Relaxed structures: In2B3N3P2

In In2B3N3P2 at 5 GPa, every P atom was replaced by As or Sb. Each began in the structure of In2B3N3P2, and the atoms and the lattice relaxed at 5 GPa within its symmetry.

In2B3N3P2 (Cm), at 5 GPa, relaxed in PBE (our DFT code):
{"group": "Cm", "cell": {"a": 9.897, "b": 3.206, "c": 7.885, "beta": 112.94}, "sites": [["B", "2a", 0.0158, 0, 0.0785], ["B", "2a", 0.0966, 0.5, 0.3814], ["B", "2a", 0.3217, 0.5, 0.2284], ["In", "2a", 0.1756, 0, 0.7674], ["In", "2a", 0.3731, 0, 0.5642], ["N", "2a", 0.0888, 0.5, 0.5663], ["N", "2a", 0.2567, 0.5, 0.389], ["N", "2a", 0.4962, 0.5, 0.2641], ["P", "2a", 0.2196, 0, 0.0951], ["P", "2a", 0.456, 0, 0.9157]]}

In2B3N3As2 (Cm), at 5 GPa, relaxed in PBE (our DFT code):
{"group": "Cm", "cell": {"a": 9.503, "b": 3.25, "c": 8.543, "beta": 91.2}, "sites": [["As", "2a", 0.2063, 0.5, 0.8911], ["As", "2a", 0.4908, 0, 0.0332], ["B", "2a", 0.1462, 0, 0.7478], ["B", "2a", 0.4105, 0, 0.6209], ["B", "2a", 0.4243, 0.5, 0.8928], ["In", "2a", 0.1906, 0.5, 0.4541], ["In", "2a", 0.4233, 0.5, 0.2942], ["N", "2a", 0.2522, 0, 0.6205], ["N", "2a", 0.4752, 0, 0.4672], ["N", "2a", 0.4805, 0.5, 0.7282]]}

In2B3N3Sb2 (Cm), at 5 GPa, relaxed in PBE (our DFT code):
{"group": "Cm", "cell": {"a": 10.518, "b": 3.508, "c": 8.74, "beta": 95.59}, "sites": [["B", "2a", 0.1717, 0, 0.7521], ["B", "2a", 0.3551, 0, 0.5627], ["B", "2a", 0.4784, 0.5, 0.8946], ["In", "2a", 0.1376, 0.5, 0.4406], ["In", "2a", 0.3592, 0.5, 0.2721], ["N", "2a", 0.0406, 0, 0.7637], ["N", "2a", 0.236, 0, 0.612], ["N", "2a", 0.4351, 0, 0.4536], ["Sb", "2a", 0.0208, 0.5, 0.0733], ["Sb", "2a", 0.2655, 0.5, 0.9253]]}

In2B3N3Sb2 (Cm), at 5 GPa, relaxed in r2SCAN (VASP):
{"group": "Cm", "cell": {"a": 10.364, "b": 3.531, "c": 8.584, "beta": 96.32}, "sites": [["B", "2a", 0.17, 0, 0.7519], ["B", "2a", 0.3608, 0, 0.5672], ["B", "2a", 0.4747, 0.5, 0.89], ["In", "2a", 0.1426, 0.5, 0.4442], ["In", "2a", 0.3617, 0.5, 0.2756], ["N", "2a", 0.0363, 0, 0.7561], ["N", "2a", 0.2387, 0, 0.6118], ["N", "2a", 0.4396, 0, 0.4549], ["Sb", "2a", 0.0138, 0.5, 0.0691], ["Sb", "2a", 0.2618, 0.5, 0.9291]]}
